Relaxed structures: C6H9N3S2

Biaxial strain was applied to C6H9N3S2 in the (001) plane. Positive strain is tensile. The atoms and the rest of the lattice relaxed, so that the only stress is the imposed one.

C6H9N3S2 (P21), relaxed in r2SCAN+D3(BJ):
{"group": "P2_1", "cell": {"a": 6.104, "b": 7.444, "c": 10.183, "beta": 91.18}, "sites": [["C", "2a", 0.138, 0.0217, 0.541], ["C", "2a", 0.3192, 0.9121, 0.3794], ["C", "2a", 0.3638, 0.0385, 0.1523], ["C", "2a", 0.3676, 0.8701, 0.2397], ["C", "2a", 0.425, 0.9946, 0.0115], ["C", "2a", 0.4345, 0.8694, 0.4923], ["H", "2a", 0.0183, 0.0896, 0.5996], ["H", "2a", 0.0309, 0.0587, 0.0978], ["H", "2a", 0.0893, 0.1158, 0.2554], ["H", "2a", 0.1553, 0.2545, 0.1265], ["H", "2a", 0.2489, 0.7741, 0.1985], ["H", "2a", 0.3478, 0.9316, 0.6926], ["H", "2a", 0.4142, 0.2976, 0.4913], ["H", "2a", 0.4714, 0.3081, 0.7676], ["H", "2a", 0.481, 0.1373, 0.1905], ["N", "2a", 0.1338, 0.008, 0.4117], ["N", "2a", 0.1429, 0.1233, 0.1588], ["N", "2a", 0.3166, 0.9397, 0.5933], ["S", "2a", 0.2231, 0.9588, 0.9006], ["S", "2a", 0.3059, 0.4807, 0.0152]]}

C6H9N3S2 (P21), relaxed in r2SCAN+D3(BJ)-ATM:
{"group": "P2_1", "cell": {"a": 6.131, "b": 7.51, "c": 10.189, "beta": 91.24}, "sites": [["C", "2a", 0.1388, 0.0227, 0.5394], ["C", "2a", 0.3192, 0.913, 0.3783], ["C", "2a", 0.365, 0.0377, 0.1513], ["C", "2a", 0.3675, 0.871, 0.2389], ["C", "2a", 0.4262, 0.9932, 0.0108], ["C", "2a", 0.433, 0.87, 0.4914], ["H", "2a", 0.0199, 0.0905, 0.5978], ["H", "2a", 0.0342, 0.0592, 0.0958], ["H", "2a", 0.092, 0.1155, 0.2537], ["H", "2a", 0.1589, 0.2529, 0.125], ["H", "2a", 0.2487, 0.7762, 0.1974], ["H", "2a", 0.3465, 0.9318, 0.6913], ["H", "2a", 0.417, 0.2979, 0.4919], ["H", "2a", 0.4725, 0.3088, 0.7682], ["H", "2a", 0.4822, 0.1353, 0.1895], ["N", "2a", 0.135, 0.009, 0.4101], ["N", "2a", 0.1456, 0.1228, 0.1572], ["N", "2a", 0.3157, 0.9404, 0.5921], ["S", "2a", 0.2248, 0.9563, 0.9003], ["S", "2a", 0.3057, 0.4801, 0.0158]]}

C6H9N3S2 (P21), -2.4% biaxial strain in the (001) plane, relaxed in r2SCAN+D3(BJ):
{"group": "P2_1", "cell": {"a": 5.957, "b": 7.276, "c": 10.207, "beta": 90.1}, "sites": [["C", "2a", 0.1273, 0.0178, 0.5462], ["C", "2a", 0.3124, 0.9081, 0.382], ["C", "2a", 0.3561, 0.0406, 0.156], ["C", "2a", 0.3611, 0.8668, 0.2418], ["C", "2a", 0.4217, 0.9998, 0.0147], ["C", "2a", 0.4332, 0.8663, 0.4927], ["H", "2a", 0.0046, 0.0862, 0.6066], ["H", "2a", 0.0127, 0.0597, 0.1067], ["H", "2a", 0.0757, 0.1188, 0.2626], ["H", "2a", 0.1408, 0.2597, 0.1324], ["H", "2a", 0.2395, 0.769, 0.2013], ["H", "2a", 0.3478, 0.9314, 0.6938], ["H", "2a", 0.4095, 0.2958, 0.4936], ["H", "2a", 0.4739, 0.3035, 0.768], ["H", "2a", 0.4754, 0.1412, 0.1944], ["N", "2a", 0.1206, 0.0032, 0.4173], ["N", "2a", 0.1294, 0.1259, 0.1655], ["N", "2a", 0.3129, 0.9365, 0.5954], ["S", "2a", 0.22, 0.9727, 0.902], ["S", "2a", 0.3026, 0.4815, 0.0123]]}

C6H9N3S2 (P21), -2.4% biaxial strain in the (001) plane, relaxed in r2SCAN+D3(BJ)-ATM:
{"group": "P2_1", "cell": {"a": 5.985, "b": 7.342, "c": 10.218, "beta": 90.16}, "sites": [["C", "2a", 0.1279, 0.0192, 0.5442], ["C", "2a", 0.3122, 0.9092, 0.3805], ["C", "2a", 0.3575, 0.0393, 0.1546], ["C", "2a", 0.3609, 0.8676, 0.2406], ["C", "2a", 0.4229, 0.998, 0.0137], ["C", "2a", 0.432, 0.8675, 0.4913], ["H", "2a", 0.006, 0.0875, 0.6044], ["H", "2a", 0.0164, 0.0594, 0.1045], ["H", "2a", 0.0785, 0.1176, 0.2605], ["H", "2a", 0.1442, 0.2577, 0.1306], ["H", "2a", 0.2392, 0.7711, 0.2001], ["H", "2a", 0.3464, 0.932, 0.6921], ["H", "2a", 0.412, 0.2969, 0.4948], ["H", "2a", 0.4751, 0.3044, 0.7689], ["H", "2a", 0.4762, 0.1392, 0.193], ["N", "2a", 0.1218, 0.0045, 0.4153], ["N", "2a", 0.1323, 0.125, 0.1635], ["N", "2a", 0.3118, 0.9377, 0.5938], ["S", "2a", 0.2216, 0.9698, 0.9014], ["S", "2a", 0.3025, 0.4808, 0.0132]]}

C6H9N3S2 (P21), -1.2% biaxial strain in the (001) plane, relaxed in r2SCAN+D3(BJ):
{"group": "P2_1", "cell": {"a": 6.031, "b": 7.366, "c": 10.2, "beta": 90.4}, "sites": [["C", "2a", 0.1328, 0.0198, 0.5437], ["C", "2a", 0.3163, 0.9104, 0.3806], ["C", "2a", 0.3605, 0.0396, 0.154], ["C", "2a", 0.3652, 0.8686, 0.2407], ["C", "2a", 0.4246, 0.9973, 0.013], ["C", "2a", 0.434, 0.8682, 0.4922], ["H", "2a", 0.0114, 0.0879, 0.6034], ["H", "2a", 0.0226, 0.0587, 0.1025], ["H", "2a", 0.0826, 0.1172, 0.2592], ["H", "2a", 0.1485, 0.2566, 0.1295], ["H", "2a", 0.2454, 0.7716, 0.2], ["H", "2a", 0.3479, 0.9318, 0.6929], ["H", "2a", 0.4118, 0.2972, 0.493], ["H", "2a", 0.4718, 0.306, 0.7681], ["H", "2a", 0.4786, 0.1393, 0.1921], ["N", "2a", 0.1275, 0.0055, 0.4146], ["N", "2a", 0.1365, 0.1242, 0.1623], ["N", "2a", 0.3148, 0.9383, 0.5941], ["S", "2a", 0.2235, 0.9646, 0.9014], ["S", "2a", 0.3028, 0.4816, 0.0139]]}

C6H9N3S2 (P21), -1.2% biaxial strain in the (001) plane, relaxed in rVV10:
{"group": "P2_1", "cell": {"a": 5.992, "b": 7.324, "c": 10.297, "beta": 91.98}, "sites": [["C", "2a", 0.1258, 0.4804, 0.4511], ["C", "2a", 0.315, 0.592, 0.6171], ["C", "2a", 0.3643, 0.4608, 0.8441], ["C", "2a", 0.3685, 0.6336, 0.7575], ["C", "2a", 0.4336, 0.6328, 0.5081], ["C", "2a", 0.4365, 0.5014, 0.9854], ["H", "2a", 0.0014, 0.4114, 0.3897], ["H", "2a", 0.0204, 0.4419, 0.891], ["H", "2a", 0.0778, 0.3828, 0.7354], ["H", "2a", 0.1485, 0.2408, 0.8661], ["H", "2a", 0.2498, 0.7334, 0.7962], ["H", "2a", 0.3458, 0.5663, 0.3062], ["H", "2a", 0.4091, 0.203, 0.5037], ["H", "2a", 0.465, 0.1953, 0.2311], ["H", "2a", 0.4805, 0.3586, 0.8068], ["N", "2a", 0.1221, 0.4961, 0.5798], ["N", "2a", 0.1353, 0.3756, 0.833], ["N", "2a", 0.3108, 0.5617, 0.404], ["S", "2a", 0.2395, 0.5358, 0.0958], ["S", "2a", 0.2851, 0.0119, 0.9851]]}

C6H9N3S2 (P21), -1.2% biaxial strain in the (001) plane, relaxed in r2SCAN+D3(BJ)-ATM:
{"group": "P2_1", "cell": {"a": 6.06, "b": 7.432, "c": 10.206, "beta": 90.56}, "sites": [["C", "2a", 0.1339, 0.0211, 0.5418], ["C", "2a", 0.3163, 0.9114, 0.3792], ["C", "2a", 0.362, 0.0385, 0.1527], ["C", "2a", 0.365, 0.8695, 0.2396], ["C", "2a", 0.4257, 0.9953, 0.0121], ["C", "2a", 0.4331, 0.8691, 0.491], ["H", "2a", 0.0135, 0.089, 0.6012], ["H", "2a", 0.0264, 0.0588, 0.1], ["H", "2a", 0.0857, 0.1163, 0.2568], ["H", "2a", 0.1521, 0.2548, 0.1275], ["H", "2a", 0.2451, 0.7738, 0.1988], ["H", "2a", 0.3468, 0.9322, 0.6914], ["H", "2a", 0.414, 0.298, 0.4938], ["H", "2a", 0.473, 0.3071, 0.7689], ["H", "2a", 0.4795, 0.1374, 0.1908], ["N", "2a", 0.1289, 0.0067, 0.4127], ["N", "2a", 0.1396, 0.1235, 0.1601], ["N", "2a", 0.3142, 0.9394, 0.5927], ["S", "2a", 0.2248, 0.9617, 0.9009], ["S", "2a", 0.3028, 0.4809, 0.0148]]}

C6H9N3S2 (P21), +1.2% biaxial strain in the (001) plane, relaxed in r2SCAN+D3(BJ):
{"group": "P2_1", "cell": {"a": 6.18, "b": 7.545, "c": 10.166, "beta": 91.45}, "sites": [["C", "2a", 0.1492, 0.0203, 0.5391], ["C", "2a", 0.3324, 0.9158, 0.3782], ["C", "2a", 0.3725, 0.0381, 0.1494], ["C", "2a", 0.3812, 0.8737, 0.2387], ["C", "2a", 0.4314, 0.9918, 0.0088], ["C", "2a", 0.4467, 0.876, 0.4918], ["H", "2a", 0.0286, 0.0847, 0.5973], ["H", "2a", 0.0444, 0.0543, 0.0929], ["H", "2a", 0.099, 0.11, 0.2519], ["H", "2a", 0.1626, 0.2491, 0.1241], ["H", "2a", 0.2669, 0.7758, 0.198], ["H", "2a", 0.3573, 0.9341, 0.6919], ["H", "2a", 0.4022, 0.3076, 0.491], ["H", "2a", 0.4579, 0.3157, 0.7677], ["H", "2a", 0.4869, 0.138, 0.186], ["N", "2a", 0.1461, 0.0067, 0.4095], ["N", "2a", 0.1525, 0.119, 0.1555], ["N", "2a", 0.3277, 0.943, 0.5924], ["S", "2a", 0.2299, 0.9498, 0.8998], ["S", "2a", 0.3027, 0.481, 0.0189]]}

C6H9N3S2 (P21), +1.2% biaxial strain in the (001) plane, relaxed in rVV10:
{"group": "P2_1", "cell": {"a": 6.137, "b": 7.502, "c": 10.262, "beta": 91.22}, "sites": [["C", "2a", 0.1417, 0.4815, 0.4556], ["C", "2a", 0.3306, 0.5872, 0.6201], ["C", "2a", 0.3764, 0.4618, 0.8487], ["C", "2a", 0.3841, 0.6288, 0.7601], ["C", "2a", 0.4437, 0.5053, 0.9898], ["C", "2a", 0.4461, 0.625, 0.5095], ["H", "2a", 0.018, 0.4169, 0.395], ["H", "2a", 0.0425, 0.4458, 0.8997], ["H", "2a", 0.0941, 0.3894, 0.742], ["H", "2a", 0.1625, 0.2479, 0.8709], ["H", "2a", 0.2713, 0.7291, 0.7991], ["H", "2a", 0.3552, 0.5641, 0.3078], ["H", "2a", 0.3992, 0.1915, 0.5039], ["H", "2a", 0.4516, 0.1857, 0.2306], ["H", "2a", 0.4888, 0.3599, 0.8125], ["N", "2a", 0.1398, 0.4967, 0.5849], ["N", "2a", 0.1515, 0.3805, 0.8392], ["N", "2a", 0.3237, 0.5575, 0.4064], ["S", "2a", 0.2463, 0.5489, 0.0974], ["S", "2a", 0.2843, 0.0119, 0.9798]]}

C6H9N3S2 (P21), +1.2% biaxial strain in the (001) plane, relaxed in r2SCAN+D3(BJ)-ATM:
{"group": "P2_1", "cell": {"a": 6.21, "b": 7.612, "c": 10.169, "beta": 91.58}, "sites": [["C", "2a", 0.1498, 0.0215, 0.537], ["C", "2a", 0.332, 0.9166, 0.3769], ["C", "2a", 0.3738, 0.0375, 0.1482], ["C", "2a", 0.3809, 0.8746, 0.2377], ["C", "2a", 0.4321, 0.9905, 0.0078], ["C", "2a", 0.4445, 0.876, 0.4909], ["H", "2a", 0.0301, 0.0859, 0.595], ["H", "2a", 0.0479, 0.0549, 0.0905], ["H", "2a", 0.1013, 0.1098, 0.2498], ["H", "2a", 0.1662, 0.2478, 0.1224], ["H", "2a", 0.2663, 0.7782, 0.1969], ["H", "2a", 0.3554, 0.934, 0.6905], ["H", "2a", 0.406, 0.307, 0.4915], ["H", "2a", 0.4594, 0.3161, 0.7682], ["H", "2a", 0.4882, 0.1362, 0.185], ["N", "2a", 0.1474, 0.008, 0.4075], ["N", "2a", 0.1552, 0.1187, 0.1535], ["N", "2a", 0.3263, 0.9436, 0.591], ["S", "2a", 0.2312, 0.9472, 0.8993], ["S", "2a", 0.3031, 0.4802, 0.0196]]}

C6H9N3S2 (P21), +2.4% biaxial strain in the (001) plane, relaxed in r2SCAN+D3(BJ):
{"group": "P2_1", "cell": {"a": 6.257, "b": 7.634, "c": 10.149, "beta": 92.41}, "sites": [["C", "2a", 0.1521, 0.0248, 0.5362], ["C", "2a", 0.3292, 0.9166, 0.3769], ["C", "2a", 0.373, 0.037, 0.1483], ["C", "2a", 0.3765, 0.8743, 0.2376], ["C", "2a", 0.4297, 0.9894, 0.008], ["C", "2a", 0.4391, 0.8726, 0.492], ["H", "2a", 0.0352, 0.0918, 0.593], ["H", "2a", 0.0502, 0.0581, 0.0881], ["H", "2a", 0.1043, 0.1132, 0.2479], ["H", "2a", 0.171, 0.2493, 0.1205], ["H", "2a", 0.2606, 0.7801, 0.1954], ["H", "2a", 0.3517, 0.9313, 0.6916], ["H", "2a", 0.4154, 0.2999, 0.489], ["H", "2a", 0.4663, 0.3136, 0.7671], ["H", "2a", 0.4887, 0.1336, 0.1862], ["N", "2a", 0.1493, 0.0121, 0.4063], ["N", "2a", 0.1577, 0.1209, 0.1519], ["N", "2a", 0.324, 0.9422, 0.5915], ["S", "2a", 0.228, 0.9443, 0.8991], ["S", "2a", 0.3079, 0.4795, 0.0183]]}

C6H9N3S2 (P21), +2.4% biaxial strain in the (001) plane, relaxed in rVV10:
{"group": "P2_1", "cell": {"a": 6.21, "b": 7.591, "c": 10.262, "beta": 90.72}, "sites": [["C", "2a", 0.1443, 0.4758, 0.4584], ["C", "2a", 0.3262, 0.5861, 0.6217], ["C", "2a", 0.3764, 0.4634, 0.85], ["C", "2a", 0.3783, 0.6286, 0.7613], ["C", "2a", 0.4377, 0.628, 0.5103], ["C", "2a", 0.4429, 0.5081, 0.9905], ["H", "2a", 0.0248, 0.4081, 0.3988], ["H", "2a", 0.048, 0.4438, 0.9036], ["H", "2a", 0.0986, 0.387, 0.7457], ["H", "2a", 0.1695, 0.2489, 0.8745], ["H", "2a", 0.2629, 0.7246, 0.801], ["H", "2a", 0.3504, 0.5656, 0.3092], ["H", "2a", 0.4134, 0.1993, 0.5045], ["H", "2a", 0.4616, 0.189, 0.23], ["H", "2a", 0.4892, 0.3645, 0.8126], ["N", "2a", 0.1424, 0.4905, 0.5877], ["N", "2a", 0.1558, 0.3796, 0.8426], ["N", "2a", 0.3199, 0.5573, 0.408], ["S", "2a", 0.2467, 0.5541, 0.0978], ["S", "2a", 0.2882, 0.0132, 0.9799]]}

C6H9N3S2 (P21), +2.4% biaxial strain in the (001) plane, relaxed in r2SCAN+D3(BJ)-ATM:
{"group": "P2_1", "cell": {"a": 6.287, "b": 7.703, "c": 10.152, "beta": 92.56}, "sites": [["C", "2a", 0.1536, 0.0254, 0.5346], ["C", "2a", 0.3299, 0.9175, 0.3759], ["C", "2a", 0.3745, 0.0362, 0.1473], ["C", "2a", 0.3769, 0.875, 0.2369], ["C", "2a", 0.4304, 0.9881, 0.0072], ["C", "2a", 0.4387, 0.8736, 0.4914], ["H", "2a", 0.0376, 0.092, 0.5913], ["H", "2a", 0.0535, 0.058, 0.086], ["H", "2a", 0.107, 0.1128, 0.2462], ["H", "2a", 0.1743, 0.2476, 0.1192], ["H", "2a", 0.2609, 0.782, 0.1945], ["H", "2a", 0.3519, 0.9317, 0.6905], ["H", "2a", 0.4168, 0.3009, 0.4893], ["H", "2a", 0.4668, 0.3144, 0.7674], ["H", "2a", 0.4902, 0.1318, 0.1853], ["N", "2a", 0.1515, 0.0132, 0.4047], ["N", "2a", 0.1603, 0.1202, 0.1502], ["N", "2a", 0.3243, 0.9431, 0.5905], ["S", "2a", 0.2292, 0.9422, 0.8988], ["S", "2a", 0.3084, 0.4786, 0.0192]]}

C6H9N3S2 (P21), +2.4% biaxial strain in the (001) plane, other dimensions held, relaxed in r2SCAN+D3(BJ):
{"group": "P2_1", "cell": {"a": 6.256, "b": 7.634, "c": 10.174, "beta": 92.03}, "sites": [["C", "2a", 0.1507, 0.0246, 0.5353], ["C", "2a", 0.3292, 0.917, 0.3761], ["C", "2a", 0.3731, 0.0368, 0.1477], ["C", "2a", 0.3771, 0.8744, 0.2371], ["C", "2a", 0.4308, 0.9892, 0.0076], ["C", "2a", 0.4389, 0.8736, 0.4907], ["H", "2a", 0.0333, 0.0912, 0.5922], ["H", "2a", 0.0505, 0.057, 0.0881], ["H", "2a", 0.1036, 0.1122, 0.2475], ["H", "2a", 0.1704, 0.2485, 0.1203], ["H", "2a", 0.2618, 0.7797, 0.1956], ["H", "2a", 0.3506, 0.9321, 0.6898], ["H", "2a", 0.4152, 0.3015, 0.4906], ["H", "2a", 0.4654, 0.3141, 0.768], ["H", "2a", 0.4881, 0.1339, 0.185], ["N", "2a", 0.1486, 0.0118, 0.4058], ["N", "2a", 0.1573, 0.12, 0.1516], ["N", "2a", 0.3229, 0.9428, 0.5902], ["S", "2a", 0.2303, 0.9447, 0.8989], ["S", "2a", 0.3065, 0.4794, 0.0188]]}

C6H9N3S2 (P21), +2.4% biaxial strain in the (001) plane, other dimensions held, relaxed in r2SCAN+D3(BJ)-ATM:
{"group": "P2_1", "cell": {"a": 6.285, "b": 7.703, "c": 10.185, "beta": 91.85}, "sites": [["C", "2a", 0.1515, 0.0258, 0.5337], ["C", "2a", 0.3293, 0.918, 0.3749], ["C", "2a", 0.3748, 0.036, 0.1464], ["C", "2a", 0.3776, 0.8753, 0.2361], ["C", "2a", 0.4329, 0.9878, 0.0067], ["C", "2a", 0.4374, 0.8744, 0.4894], ["H", "2a", 0.0348, 0.0923, 0.5906], ["H", "2a", 0.0545, 0.0567, 0.0862], ["H", "2a", 0.1059, 0.1116, 0.2457], ["H", "2a", 0.174, 0.2466, 0.1189], ["H", "2a", 0.2625, 0.7817, 0.1948], ["H", "2a", 0.349, 0.9325, 0.6882], ["H", "2a", 0.4181, 0.302, 0.4918], ["H", "2a", 0.4659, 0.3152, 0.7689], ["H", "2a", 0.4893, 0.1322, 0.1835], ["N", "2a", 0.1504, 0.0132, 0.4043], ["N", "2a", 0.1602, 0.1191, 0.1499], ["N", "2a", 0.3217, 0.9436, 0.5887], ["S", "2a", 0.2337, 0.9419, 0.8988], ["S", "2a", 0.3054, 0.4787, 0.0197]]}
